Relaxed structures: YS2

In YS2, every Y atom was replaced by Sc, Sm, Eu or Lu. Each began in the structure of YS2, and the atoms and the lattice relaxed within its symmetry.

YS2 (P21/c), relaxed in r2SCAN (our DFT code):
{"group": "P2_1/c", "cell": {"a": 7.897, "b": 3.908, "c": 7.859, "beta": 90.21}, "sites": [["S", "4e", 0.1312, 0.7378, 0.1259], ["S", "4e", 0.4964, 0.6601, 0.3894], ["Y", "4e", 0.2245, 0.2117, 0.371]]}

YS2 (P21/c), relaxed in r2SCAN-L (VASP):
{"group": "P2_1/c", "cell": {"a": 7.87, "b": 3.896, "c": 7.832, "beta": 90.19}, "sites": [["S", "4e", 0.1312, 0.7383, 0.1257], ["S", "4e", 0.4966, 0.6623, 0.389], ["Y", "4e", 0.2245, 0.2128, 0.371]]}

YS2 (P21/c), relaxed in r2SCANh (our DFT code):
{"group": "P2_1/c", "cell": {"a": 7.88, "b": 3.908, "c": 7.857, "beta": 90.21}, "sites": [["S", "4e", 0.1313, 0.7373, 0.1259], ["S", "4e", 0.4963, 0.6584, 0.3901], ["Y", "4e", 0.2244, 0.211, 0.3708]]}

ScS2 (P21/c), relaxed in PBEsol (our DFT code):
{"group": "P2_1/c", "cell": {"a": 7.431, "b": 3.648, "c": 7.43, "beta": 90.14}, "sites": [["S", "4e", 0.1272, 0.7397, 0.1255], ["S", "4e", 0.497, 0.6792, 0.3833], ["Sc", "4e", 0.2271, 0.2153, 0.3722]]}

LuS2 (P21/c), relaxed in PBEsol (our DFT code):
{"group": "P2_1/c", "cell": {"a": 7.682, "b": 3.76, "c": 7.607, "beta": 90.03}, "sites": [["Lu", "4e", 0.2263, 0.7171, 0.1285], ["S", "4e", 0.1296, 0.2412, 0.375], ["S", "4e", 0.4974, 0.1737, 0.115]]}

LuS2 (P21/c), relaxed in r2SCAN (our DFT code):
{"group": "P2_1/c", "cell": {"a": 7.747, "b": 3.821, "c": 7.743, "beta": 90.1}, "sites": [["Lu", "4e", 0.2251, 0.2096, 0.3696], ["S", "4e", 0.1297, 0.7364, 0.1256], ["S", "4e", 0.4958, 0.6637, 0.3874]]}

LuS2 (P21/c), relaxed in r2SCAN-L (VASP):
{"group": "P2_1/c", "cell": {"a": 7.742, "b": 3.825, "c": 7.727, "beta": 90.08}, "sites": [["Lu", "4e", 0.2249, 0.2125, 0.3695], ["S", "4e", 0.1299, 0.7374, 0.1254], ["S", "4e", 0.496, 0.6657, 0.3874]]}

LuS2 (P21/c), relaxed in r2SCANh (our DFT code):
{"group": "P2_1/c", "cell": {"a": 7.741, "b": 3.826, "c": 7.748, "beta": 90.1}, "sites": [["Lu", "4e", 0.2248, 0.2087, 0.3693], ["S", "4e", 0.1299, 0.7359, 0.1256], ["S", "4e", 0.4956, 0.6615, 0.3883]]}

ScS2 (P21/c), held on the lattice of YS2, relaxed in PBEsol (our DFT code):
{"group": "P2_1/c", "cell": {"a": 7.818, "b": 3.84, "c": 7.718, "beta": 90.03}, "sites": [["S", "4e", 0.1275, 0.6826, 0.1294], ["S", "4e", 0.4881, 0.6463, 0.3836], ["Sc", "4e", 0.2281, 0.1578, 0.3422]]}
